Relaxed structures: HfPtS2Te2

In a sheet of HfPtS2Te2, every Hf atom was replaced by Zr or Sn. Each began in the structure of HfPtS2Te2, and the atoms and the in-plane lattice relaxed within its symmetry.

A sheet of HfPtS2Te2, relaxed in PBEsol (GPAW):
6
Lattice="0 3.7343 0 -6.1215 0 0 0 0 16.3149" pbc="T T F"
S -1.838 1.867 6.462
S -5.173 0 6.676
Hf -3.867 1.867 7.749
Pt -1.16 0 7.975
Te -0.137 1.867 9.539
Te -3.127 0 9.801

A sheet of ZrPtS2Te2, relaxed in PBEsol (GPAW) (doubtful):
6
Lattice="0 3.7385 0 -6.127 0 0 0 0 16.3424" pbc="T T F"
S -1.814 1.869 6.485
S -5.199 0 6.729
Zr -3.846 1.869 7.781
Pt -1.175 0 8.01
Te -0.152 1.869 9.582
Te -3.133 0 9.851

A sheet of SnPtS2Te2, relaxed in PBEsol (GPAW):
6
Lattice="0 3.7855 0 -6.5188 0 0 0 0 16.3268" pbc="T T F"
S -5.619 0 6.584
S -2.008 1.893 6.749
Sn -4.335 1.893 7.819
Pt -1.084 0 8.026
Te -0.094 1.893 9.545
Te -3.156 0 9.671
